Relaxed structures: NiAu3

In NiAu3, one Ni atom in 8 was replaced by Mn, Zn or Pd. All runs used one cell of 32 atoms, in which the atoms and the lattice relaxed.

NiAu3 (C2/m), relaxed in PBEsol:
{"group": "C2/m", "cell": {"a": 5.612, "b": 5.612, "c": 8.311, "beta": 109.69}, "sites": [["Au", "4e", 0.25, 0.25, 0], ["Au", "4h", 0, 0.25, 0.5], ["Au", "4i", 0.1248, 0.5, 0.2496], ["Ni", "4i", 0.1259, 0, 0.252]]}

NiAu3 (C2/m), relaxed in HSE06:
{"group": "C2/m", "cell": {"a": 5.669, "b": 5.672, "c": 8.361, "beta": 109.75}, "sites": [["Au", "4e", 0.25, 0.25, 0], ["Au", "4h", 0, 0.25, 0.5], ["Au", "4i", 0.1248, 0.5, 0.2496], ["Ni", "4i", 0.1262, 0, 0.2524]]}

NiAu3 (C2/m), relaxed in HSE12s:
{"group": "C2/m", "cell": {"a": 5.663, "b": 5.665, "c": 8.378, "beta": 109.71}, "sites": [["Au", "4e", 0.25, 0.25, 0], ["Au", "4h", 0, 0.25, 0.5], ["Au", "4i", 0.1248, 0.5, 0.2495], ["Ni", "4i", 0.1263, 0, 0.2526]]}

Mn substituting for Ni in NiAu3 (C2/m), 1 in 8, spin-polarized, relaxed in PBEsol:
32
Lattice="-7.9275 -0.0022 -0.0036 0.0022 7.9275 0.0036 1.9789 1.9789 -7.8986" pbc="T T T"
Ni -5.948 1.977 -5.905
Ni -1.984 1.979 -5.907
Au -3.978 3.947 -5.929
Au 0.012 3.948 -5.928
Ni -5.947 5.941 -5.907
Mn -1.983 5.942 -5.917
Au -3.977 7.937 -5.928
Au 0.012 7.937 -5.924
Au -3.967 1.981 -3.941
Au 0.002 1.98 -3.941
Au -1.984 3.95 -3.939
Au -5.944 3.958 -3.941
Au -3.976 5.941 -3.939
Au 0.013 5.944 -3.939
Au -5.945 7.927 -3.941
Au -1.982 7.938 -3.939
Au -5.948 1.977 -1.972
Au -1.98 1.978 -1.964
Ni -3.964 3.961 -1.976
Ni 0.001 3.961 -2.006
Au -5.947 5.946 -1.964
Au -1.979 5.947 -1.978
Ni -3.964 7.926 -2.006
Ni 0.002 7.928 -1.987
Au -3.963 1.964 -0.012
Au 0 1.977 -0.003
Au -5.961 3.962 -0.012
Au -1.965 3.965 -0.012
Au -3.96 5.96 -0.012
Au -0.001 5.951 -0.003
Au -5.949 7.926 -0.003
Au -1.974 7.925 -0.003

Zn substituting for Ni in NiAu3 (C2/m), 1 in 8, relaxed in PBEsol:
32
Lattice="-7.9183 -0.0027 -0.0044 0.0027 7.9183 0.0044 1.9759 1.9759 -7.9071" pbc="T T T"
Ni -5.941 1.974 -5.911
Ni -1.982 1.976 -5.913
Au -3.973 3.942 -5.933
Au 0.011 3.943 -5.934
Ni -5.94 5.933 -5.913
Zn -1.981 5.934 -5.93
Au -3.972 7.926 -5.934
Au 0.011 7.927 -5.933
Au -3.963 1.977 -3.944
Au 0.002 1.977 -3.948
Au -1.981 3.947 -3.944
Au -5.939 3.953 -3.944
Au -3.969 5.935 -3.944
Au 0.011 5.936 -3.945
Au -5.938 7.917 -3.948
Au -1.979 7.927 -3.945
Au -5.943 1.972 -1.973
Au -1.975 1.975 -1.969
Ni -3.959 3.956 -1.983
Ni 0.001 3.957 -1.997
Au -5.94 5.94 -1.969
Au -1.976 5.94 -1.979
Ni -3.959 7.916 -1.997
Ni 0.003 7.918 -1.991
Au -5.944 -0.002 -0.004
Au -3.959 1.963 -0.013
Au 0.001 1.974 0.001
Au -5.953 3.957 -0.013
Au -1.964 3.959 -0.014
Au 0.001 5.943 -0.002
Au -3.956 5.952 -0.014
Au -1.972 7.916 -0.002

Zn substituting for Ni in NiAu3 (C2/m), 1 in 8, relaxed in HSE06:
32
Lattice="-7.9948 -0.0034 -0.004 0.0034 7.9948 0.004 1.9956 1.9956 -7.9707" pbc="T T T"
Au -4.008 1.993 -7.972
Au 1.997 3.987 -7.968
Ni -5.998 1.993 -5.957
Ni -2 1.995 -5.96
Au -4.01 3.981 -5.979
Au 0.011 3.982 -5.981
Ni -5.997 5.991 -5.96
Zn -1.999 5.992 -5.981
Au -4.009 8.002 -5.981
Au 0.012 8.003 -5.982
Au -4.002 1.996 -3.975
Au 0.003 1.997 -3.98
Au -5.996 3.99 -3.975
Au -1.999 3.984 -3.972
Au -4.008 5.993 -3.972
Au 0.013 5.994 -3.975
Au -5.995 7.994 -3.98
Au -1.997 8.004 -3.975
Au -6.002 1.989 -1.989
Au -1.993 1.992 -1.985
Ni -3.998 3.994 -1.997
Ni 0.002 3.995 -2.014
Au -5.999 5.999 -1.985
Au -1.993 5.999 -1.995
Ni -3.997 7.993 -2.014
Ni 0.004 7.995 -2.009
Au -3.997 1.978 -0.017
Au -6.013 3.994 -0.017
Au -1.979 3.997 -0.018
Au -3.995 6.012 -0.018
Au 0.002 6.003 -0.001
Au -1.989 7.993 -0.001

Zn substituting for Ni in NiAu3 (C2/m), 1 in 8, relaxed in HSE12s:
32
Lattice="-7.9967 -0.0012 -0.0074 0.0012 7.9967 0.0074 1.9921 1.9921 -7.9681" pbc="T T T"
Ni -6.003 1.993 -5.957
Ni -2.004 1.993 -5.959
Au -4.018 3.978 -5.977
Au 0.009 3.978 -5.978
Ni -6.002 5.991 -5.959
Zn -2.004 5.992 -5.979
Au -4.018 8.005 -5.978
Au 0.01 8.006 -5.979
Au -4.005 1.995 -3.972
Au 0.002 1.995 -3.977
Au -6 3.99 -3.972
Au -2.002 3.983 -3.971
Au -4.012 5.993 -3.971
Au 0.01 5.994 -3.976
Au -6.001 7.997 -3.977
Au -2.001 8.006 -3.976
Au -6.004 1.991 -1.989
Au -1.995 1.992 -1.985
Ni -4.001 3.995 -1.994
Ni 0 3.995 -2.013
Au -6.003 6.001 -1.985
Au -1.995 6 -1.995
Ni -4 7.996 -2.013
Ni 0 7.996 -2.009
Au -6.006 -0.001 -0.005
Au -3.999 1.979 -0.014
Au 0 1.991 0.003
Au -6.016 3.997 -0.014
Au -1.981 3.998 -0.018
Au -3.997 6.015 -0.018
Au 0 6.005 -0.002
Au -1.991 7.995 -0.002

Pd substituting for Ni in NiAu3 (C2/m), 1 in 8, relaxed in PBEsol:
32
Lattice="-7.9613 0 -0.0025 0 7.9613 0.0025 1.9878 1.9878 -7.8355" pbc="T T T"
Ni -5.973 1.988 -5.862
Ni -1.993 1.988 -5.86
Au -4.005 3.956 -5.878
Au 0.021 3.956 -5.88
Ni -5.973 5.969 -5.86
Pd -1.992 5.969 -5.872
Au -4.005 7.982 -5.88
Au 0.021 7.982 -5.88
Au -3.985 1.99 -3.909
Au 0.002 1.989 -3.912
Au -5.972 3.976 -3.909
Au -1.992 3.958 -3.896
Au -4.003 5.969 -3.896
Au 0.021 5.97 -3.899
Au -5.972 7.963 -3.912
Au -1.991 7.982 -3.899
Au -5.974 1.987 -1.958
Au -1.989 1.987 -1.951
Ni -3.982 3.979 -1.962
Ni 0.001 3.979 -1.975
Au -5.974 5.972 -1.951
Au -1.988 5.973 -1.968
Ni -3.982 7.962 -1.975
Ni 0.001 7.962 -1.972
Au -5.977 0 -0.006
Au -3.982 1.963 -0.019
Au 0 1.984 -0.004
Au -5.998 3.98 -0.019
Au -1.964 3.983 -0.023
Au -3.979 5.997 -0.023
Au -0.002 5.977 -0.007
Au -1.984 7.96 -0.007

Pd substituting for Ni in NiAu3 (C2/m), 1 in 8, relaxed in HSE06:
32
Lattice="-8.0495 0.002 -0.0039 -0.002 8.0495 0.0039 2.008 2.008 -7.8764" pbc="T T T"
Ni -6.04 2.011 -5.889
Ni -2.016 2.01 -5.888
Au -4.05 4.002 -5.909
Au 0.017 4.001 -5.91
Ni -6.041 6.035 -5.888
Pd -2.017 6.034 -5.901
Au -4.05 8.068 -5.91
Au 0.016 8.068 -5.91
Au -4.031 2.012 -3.93
Au 0.001 2.011 -3.933
Au -6.04 4.021 -3.93
Au -2.016 4.001 -3.914
Au -4.051 6.036 -3.914
Au 0.02 6.035 -3.918
Au -6.041 8.053 -3.933
Au -2.016 8.071 -3.918
Au -6.042 2.009 -1.969
Au -2.01 2.008 -1.961
Ni -4.028 4.023 -1.978
Ni 0 4.022 -1.989
Au -6.043 6.041 -1.961
Au -2.011 6.04 -1.977
Ni -4.029 8.052 -1.989
Ni -0.001 8.05 -1.984
Au -6.044 0.002 -0.006
Au -4.026 1.985 -0.022
Au 0 2.006 -0.002
Au -6.066 4.025 -0.022
Au -1.986 4.027 -0.025
Au -0.003 6.044 -0.004
Au -4.024 6.066 -0.025
Au -2.008 8.048 -0.004

Pd substituting for Ni in NiAu3 (C2/m), 1 in 8, relaxed in HSE12s:
32
Lattice="-8.0362 0.0014 -0.0021 -0.0014 8.0362 0.0021 2.0066 2.0066 -7.9043" pbc="T T T"
Ni -6.029 2.009 -5.906
Ni -2.011 2.008 -5.906
Au -4.042 3.996 -5.93
Au 0.019 3.995 -5.932
Ni -6.029 6.026 -5.906
Pd -2.012 6.026 -5.922
Au -4.042 8.057 -5.932
Au 0.019 8.056 -5.932
Au -4.023 2.009 -3.942
Au 0.002 2.008 -3.947
Au -6.028 4.014 -3.942
Au -2.011 3.995 -3.928
Au -4.043 6.026 -3.928
Au 0.021 6.026 -3.932
Au -6.03 8.04 -3.947
Au -2.011 8.058 -3.932
Au -6.032 2.006 -1.974
Au -2.006 2.005 -1.967
Ni -4.021 4.017 -1.985
Ni 0 4.016 -1.998
Au -6.032 6.031 -1.967
Au -2.007 6.031 -1.984
Ni -4.021 8.038 -1.998
Ni 0 8.037 -1.994
Au -6.034 0.002 -0.005
Au -4.019 1.982 -0.022
Au 0 2.002 -0.003
Au -6.056 4.018 -0.022
Au -1.982 4.021 -0.025
Au -0.003 6.034 -0.006
Au -4.017 6.056 -0.025
Au -2.004 8.035 -0.006
